Crystal record: Mn2NiO2F5 (P-1)

The starting structure is that of Pb2VO2F5 (P-1), with V replaced by Ni, and Pb replaced by Mn.

VASP relaxed the atoms and the lattice in PBE+U, with PBE PAW potentials (O, F, Mn_pv, Ni_pv), a 520 eV cutoff, Gaussian smearing of 0.05 eV, U = 3.9 eV on Mn d, U = 6.2 eV on Ni d and 5×4×4 k-points along the computed cell's own vectors. r2SCAN was run once at that geometry, with no U, from the same starting spins. The spins are collinear and spin–orbit coupling is left out, so no moment has an orbital part. An atom's moment is the part within a sphere round it, so the atoms' moments needn't add up to the cell's. In a test, such moments on V to Ni lay typically 0.2 to 0.4 μB from measured ordered moments. In a test, a search of spin orders like the one below ended with antiparallel spins for three in four known antiferromagnets, and with parallel ones for seven in eight ferromagnets.

Computing times, on virtual CPUs of a shared Intel Xeon server
Method | k-points | Work | Runs | Total CPU time
PBE+U (VASP) | 5×4×4 | 1 cell of 20 atoms, relaxed | 10 | 24 h
r2SCAN (VASP) | 5×4×4 | 1 cell of 20 atoms, fixed geometry | 1 | 4.5 h
A total includes any relaxation, mostly from another method's geometry, and further runs for band edges, spin states, other properties or references, whose cells and meshes can differ.

The atoms moved far, or the cell changed much in shape, as it relaxed. So its bonds may not be those of the starting structure. The PBE+U formation energy is against the pure elements, each relaxed by the same method but with no U on Mn or Ni. It includes the fitted corrections of Wang et al. (2021) that the Materials Project uses: −0.687 eV for each O, −0.462 eV for each F, −1.668 eV for each Mn and −2.541 eV for each Ni. In a test on known compounds, such values lay typically 0.05 eV per atom from measured enthalpies, and over 0.18 in one case of ten. It doesn't show whether the crystal is stable against other compounds.

Property | Method and value
Net spin moment of the 20-atom cell | PBE+U gives 18.00 μB, r2SCAN gives 17.99 μB
Formation energy | PBE+U gives −2.249 eV/atom
Volume | PBE+U gives 13.14 Å³ per atom

In PBE+U the state given has parallel spins, and a gap at the computed k-points. Its spins started with sizes of 5 μB on Mn and 3 μB on Ni. The crystal was first relaxed from a start with parallel spins, and two other patterns of signs were then tried at that geometry. The first state is the one given. The nearest other had antiparallel spins that don't cancel, with a net moment of 10.00 μB for this cell, and lay within 1 meV per atom of Mn or Ni of it, above or below. So small a difference leaves the true order open. The relaxation kept the symmetry of the atoms and their starting spins. Any distortions of under 0.02 Å were then averaged out.

The crystal is triclinic, P-1 (No. 2), with a = 5.925 Å, b = 6.711 Å, c = 7.448 Å, α = 64.3°, β = 84.5°, γ = 79.9°. These and the sites are of the conventional cell, and the computed one has 20 atoms.

Element | Site | Position | Spin moment in PBE+U (μB) | Spin moment in r2SCAN (μB)
O | 2i | 0.1666, 0.0401, 0.1866 | −0.08 | 0.01
O | 2i | 0.6010, 0.0586, 0.1116 | −0.10 | −0.01
F | 2i | 0.3673, 0.1882, 0.4420 | 0.02 | 0.05
F | 2i | 0.0334, 0.2940, 0.8467 | 0.01 | 0.05
F | 2i | 0.5107, 0.6580, 0.2865 | 0.03 | 0.06
F | 2i | 0.8189, 0.2121, 0.3899 | 0.04 | 0.08
F | 2i | 0.2880, 0.4509, 0.0062 | 0.02 | 0.04
Mn | 2i | 0.6128, 0.0957, 0.6160 | 3.89 | 3.78
Mn | 2i | 0.3264, 0.1956, 0.9542 | 3.16 | 2.97
Ni | 2i | 0.8588, 0.2290, 0.1201 | 1.83 | 1.74